Relaxed structures: Ti4W3IrSi8

Hydrostatic pressure was applied to Ti4W3IrSi8. The atoms and the lattice relaxed at each pressure.

Ti4W3IrSi8 (Pm), unstable to distortion according to a learned potential, relaxed in LDA (SIESTA):
{"group": "Pm", "cell": {"a": 5.941, "b": 3.928, "c": 9.521, "beta": 90.82}, "sites": [["Ir", "1a", 0.1676, 0, 0.4311], ["Si", "1a", 0.0369, 0, 0.1745], ["Si", "1a", 0.047, 0, 0.6772], ["Si", "1a", 0.537, 0, 0.5735], ["Si", "1a", 0.5549, 0, 0.0739], ["Si", "1b", 0.4474, 0.5, 0.4251], ["Si", "1b", 0.4609, 0.5, 0.9251], ["Si", "1b", 0.9532, 0.5, 0.3263], ["Si", "1b", 0.9579, 0.5, 0.8252], ["Ti", "1a", 0.184, 0, 0.9311], ["Ti", "1a", 0.6814, 0, 0.8173], ["Ti", "1b", 0.3266, 0.5, 0.1785], ["Ti", "1b", 0.8175, 0.5, 0.5677], ["W", "1a", 0.6787, 0, 0.3234], ["W", "1b", 0.32, 0.5, 0.6789], ["W", "1b", 0.8287, 0.5, 0.0714]]}

Ti4W3IrSi8 (Pm), at 4 GPa, relaxed in PBEsol (VASP):
{"group": "Pm", "cell": {"a": 5.903, "b": 3.94, "c": 9.523, "beta": 90.86}, "sites": [["Ir", "1a", 0.169, 0, 0.4302], ["Si", "1a", 0.037, 0, 0.1747], ["Si", "1a", 0.0467, 0, 0.6774], ["Si", "1a", 0.537, 0, 0.574], ["Si", "1a", 0.5547, 0, 0.0735], ["Si", "1b", 0.4494, 0.5, 0.4251], ["Si", "1b", 0.4601, 0.5, 0.9253], ["Si", "1b", 0.9538, 0.5, 0.3261], ["Si", "1b", 0.9572, 0.5, 0.8249], ["Ti", "1a", 0.1829, 0, 0.9308], ["Ti", "1a", 0.6804, 0, 0.8181], ["Ti", "1b", 0.3278, 0.5, 0.1782], ["Ti", "1b", 0.8185, 0.5, 0.568], ["W", "1a", 0.678, 0, 0.324], ["W", "1b", 0.319, 0.5, 0.6783], ["W", "1b", 0.8285, 0.5, 0.0716]]}

Ti4W3IrSi8 (Pm), at 4 GPa, relaxed in LDA (SIESTA):
{"group": "Pm", "cell": {"a": 5.886, "b": 3.906, "c": 9.479, "beta": 90.79}, "sites": [["Ir", "1a", 0.1686, 0, 0.4304], ["Si", "1a", 0.0382, 0, 0.1741], ["Si", "1a", 0.0462, 0, 0.6772], ["Si", "1a", 0.5388, 0, 0.574], ["Si", "1a", 0.5536, 0, 0.0737], ["Si", "1b", 0.4482, 0.5, 0.4252], ["Si", "1b", 0.4598, 0.5, 0.9251], ["Si", "1b", 0.9535, 0.5, 0.3262], ["Si", "1b", 0.957, 0.5, 0.8252], ["Ti", "1a", 0.183, 0, 0.9308], ["Ti", "1a", 0.6804, 0, 0.8177], ["Ti", "1b", 0.3274, 0.5, 0.1787], ["Ti", "1b", 0.819, 0.5, 0.5677], ["W", "1a", 0.6775, 0, 0.3235], ["W", "1b", 0.3201, 0.5, 0.6788], ["W", "1b", 0.8285, 0.5, 0.0716]]}

Ti4W3IrSi8 (Pm), at 8 GPa, relaxed in PBEsol (VASP):
{"group": "Pm", "cell": {"a": 5.852, "b": 3.917, "c": 9.481, "beta": 90.83}, "sites": [["Ir", "1a", 0.17, 0, 0.4295], ["Si", "1a", 0.0385, 0, 0.1743], ["Si", "1a", 0.0458, 0, 0.6774], ["Si", "1a", 0.5388, 0, 0.5745], ["Si", "1a", 0.5534, 0, 0.0733], ["Si", "1b", 0.4502, 0.5, 0.4253], ["Si", "1b", 0.459, 0.5, 0.9253], ["Si", "1b", 0.954, 0.5, 0.326], ["Si", "1b", 0.9562, 0.5, 0.8249], ["Ti", "1a", 0.1818, 0, 0.9305], ["Ti", "1a", 0.6794, 0, 0.8184], ["Ti", "1b", 0.3286, 0.5, 0.1785], ["Ti", "1b", 0.82, 0.5, 0.5679], ["W", "1a", 0.677, 0, 0.3241], ["W", "1b", 0.3191, 0.5, 0.6783], ["W", "1b", 0.8283, 0.5, 0.0718]]}

Ti4W3IrSi8 (Pm), at 8 GPa, relaxed in rSCAN (VASP) (doubtful: it relaxed to a cell whose proportions differ from the given one's by over 8%):
{"group": "Pm", "cell": {"a": 6.242, "b": 3.682, "c": 9.567, "beta": 90.86}, "sites": [["Ir", "1a", 0.155, 0, 0.4415], ["Si", "1a", 0.0404, 0, 0.6789], ["Si", "1a", 0.0455, 0, 0.1801], ["Si", "1a", 0.535, 0, 0.5663], ["Si", "1a", 0.5491, 0, 0.0738], ["Si", "1b", 0.4369, 0.5, 0.4246], ["Si", "1b", 0.4658, 0.5, 0.9273], ["Si", "1b", 0.9615, 0.5, 0.822], ["Si", "1b", 0.9668, 0.5, 0.3273], ["Ti", "1a", 0.1878, 0, 0.9357], ["Ti", "1a", 0.683, 0, 0.8103], ["Ti", "1b", 0.3223, 0.5, 0.1798], ["Ti", "1b", 0.8047, 0.5, 0.566], ["W", "1a", 0.6901, 0, 0.317], ["W", "1b", 0.3246, 0.5, 0.6859], ["W", "1b", 0.8313, 0.5, 0.0634]]}

Ti4W3IrSi8 (Pm), at 8 GPa, relaxed in LDA (SIESTA):
{"group": "Pm", "cell": {"a": 5.837, "b": 3.884, "c": 9.439, "beta": 90.77}, "sites": [["Ir", "1a", 0.1692, 0, 0.4299], ["Si", "1a", 0.0395, 0, 0.1738], ["Si", "1a", 0.0455, 0, 0.6773], ["Si", "1a", 0.5404, 0, 0.5745], ["Si", "1a", 0.5525, 0, 0.0736], ["Si", "1b", 0.4488, 0.5, 0.4253], ["Si", "1b", 0.459, 0.5, 0.9252], ["Si", "1b", 0.9537, 0.5, 0.3261], ["Si", "1b", 0.9561, 0.5, 0.8252], ["Ti", "1a", 0.182, 0, 0.9305], ["Ti", "1a", 0.6795, 0, 0.8181], ["Ti", "1b", 0.3279, 0.5, 0.1789], ["Ti", "1b", 0.8203, 0.5, 0.5677], ["W", "1a", 0.6768, 0, 0.3236], ["W", "1b", 0.3204, 0.5, 0.6788], ["W", "1b", 0.8285, 0.5, 0.0716]]}

Ti4W3IrSi8 (Pm), at 12 GPa, relaxed in PBEsol (VASP):
{"group": "Pm", "cell": {"a": 5.807, "b": 3.896, "c": 9.443, "beta": 90.81}, "sites": [["Ir", "1a", 0.1706, 0, 0.4292], ["Si", "1a", 0.0398, 0, 0.174], ["Si", "1a", 0.0449, 0, 0.6775], ["Si", "1a", 0.5404, 0, 0.5748], ["Si", "1a", 0.5523, 0, 0.0731], ["Si", "1b", 0.4506, 0.5, 0.4254], ["Si", "1b", 0.4581, 0.5, 0.9254], ["Si", "1b", 0.9545, 0.5, 0.326], ["Si", "1b", 0.9552, 0.5, 0.8248], ["Ti", "1a", 0.1807, 0, 0.9303], ["Ti", "1a", 0.6784, 0, 0.8187], ["Ti", "1b", 0.3292, 0.5, 0.1788], ["Ti", "1b", 0.8212, 0.5, 0.5678], ["W", "1a", 0.6765, 0, 0.324], ["W", "1b", 0.3194, 0.5, 0.6782], ["W", "1b", 0.8282, 0.5, 0.0718]]}

Ti4W3IrSi8 (Pm), at 12 GPa, relaxed in rSCAN (VASP) (doubtful: it relaxed to a cell whose proportions differ from the given one's by over 8%):
{"group": "Pm", "cell": {"a": 6.192, "b": 3.665, "c": 9.528, "beta": 90.88}, "sites": [["Ir", "1a", 0.156, 0, 0.4417], ["Si", "1a", 0.0394, 0, 0.6791], ["Si", "1a", 0.0466, 0, 0.1799], ["Si", "1a", 0.5357, 0, 0.5666], ["Si", "1a", 0.5484, 0, 0.0735], ["Si", "1b", 0.4376, 0.5, 0.4246], ["Si", "1b", 0.4652, 0.5, 0.9274], ["Si", "1b", 0.9606, 0.5, 0.822], ["Si", "1b", 0.9675, 0.5, 0.3271], ["Ti", "1a", 0.1872, 0, 0.9354], ["Ti", "1a", 0.6819, 0, 0.8107], ["Ti", "1b", 0.323, 0.5, 0.1797], ["Ti", "1b", 0.8055, 0.5, 0.5658], ["W", "1a", 0.6898, 0, 0.3171], ["W", "1b", 0.3243, 0.5, 0.6858], ["W", "1b", 0.8314, 0.5, 0.0636]]}

Ti4W3IrSi8 (Pm), at 12 GPa, relaxed in LDA (SIESTA):
{"group": "Pm", "cell": {"a": 5.793, "b": 3.863, "c": 9.401, "beta": 90.76}, "sites": [["Ir", "1a", 0.1698, 0, 0.4298], ["Si", "1a", 0.0407, 0, 0.1736], ["Si", "1a", 0.0446, 0, 0.6773], ["Si", "1a", 0.5418, 0, 0.5748], ["Si", "1a", 0.5515, 0, 0.0734], ["Si", "1b", 0.4493, 0.5, 0.4255], ["Si", "1b", 0.4581, 0.5, 0.9253], ["Si", "1b", 0.9541, 0.5, 0.3261], ["Si", "1b", 0.9553, 0.5, 0.8251], ["Ti", "1a", 0.1811, 0, 0.9303], ["Ti", "1a", 0.6786, 0, 0.8184], ["Ti", "1b", 0.3284, 0.5, 0.1791], ["Ti", "1b", 0.8212, 0.5, 0.5676], ["W", "1a", 0.6765, 0, 0.3235], ["W", "1b", 0.3205, 0.5, 0.6787], ["W", "1b", 0.8284, 0.5, 0.0717]]}
